TiZr6Bi (P3)

This crystal was modelled from HfZr6Bi (Pm-3) by replacing Hf by Ti, then rearranging the Ti and Bi atoms into a pattern of space group P3.

Our DFT code relaxed the cell in r2SCAN, with our DFT code's soft PAW datasets, plane waves to 500 eV, Gaussian smearing of 0.1 eV. That geometry also served for the hybrid HSE06 (our DFT code). A copy was also relaxed with PBEsol (our DFT code) and the machine-learned potential MACE-MPA-0.

Computing times, on virtual CPUs of a shared AMD EPYC server
Method | k-points | One run
r2SCAN (our DFT code) | 4×4×3 | 1.9 min on 2 CPUs
r2SCAN (VASP) | 4×4×3 | not given
PBEsol (our DFT code) | 4×4×3 | 2.3 min on 1 CPU
r2SCAN+D3(BJ)-ATM (our DFT code) | 4×4×3 | 1.7 min on 2 CPUs
HSE06 (our DFT code) | 4×4×3 | 4.1 min on 8 CPUs
HSEsol (our DFT code) | 4×4×3 | 4.5 min on 8 CPUs
MACE-MPA-0 | n/a | under 1 s on 1 CPU
One run is the wall time to compute the 24-atom cell from scratch, at fixed geometry with those k-points, plus any analysis of its bands, orbitals and charges, which differs between methods.

HSE06 tends to make a metal's bands too wide and its moments too large, so a GGA is often nearer to measurement. The density of states is a broadened average over interpolated bands, and can be 20% or more from the value at the Fermi level itself.

Trigonal, P3 (No. 143), with a = 7.991 Å, c = 9.790 Å
Zr 3d (0.4132, 0.0898, 0.081), 3d (0.0699, 0.4146, 0.410), 3d (0.2587, 0.0091, 0.767), 3d (0.3330, 0.3918, 0.915), 3d (0.2555, 1/4, 0.258), 3d (0.6638, 0.0989, 0.584)
Ti 1a (0, 0, 0.016), 1c (2/3, 1/3, 0.330), 1c (2/3, 1/3, 0.831)
Bi 1b (1/3, 2/3, 0.669), 1b (1/3, 2/3, 0.160), 1a (0, 0, 0.513)

Property | r2SCAN | HSE06 | PBEsol | MACE-MPA-0
Formation energy (eV/atom) | −0.129 | n/a | −0.144 | −0.106
Volume per atom (Å³) | 22.56 | n/a | 21.65 | 22.71
Bulk modulus (GPa) | n/a | n/a | n/a | 71
Density of states within 0.4 eV of E_F (states/eV per atom) | 1.34 | 1.07 | 1.39 | n/a

It has no band gap in r2SCAN, and the states at the Fermi level are mainly Zr d. It has none in HSE06 or HSEsol either.

At 0 K, MACE-MPA-0 finds no imaginary vibration at the zone centre.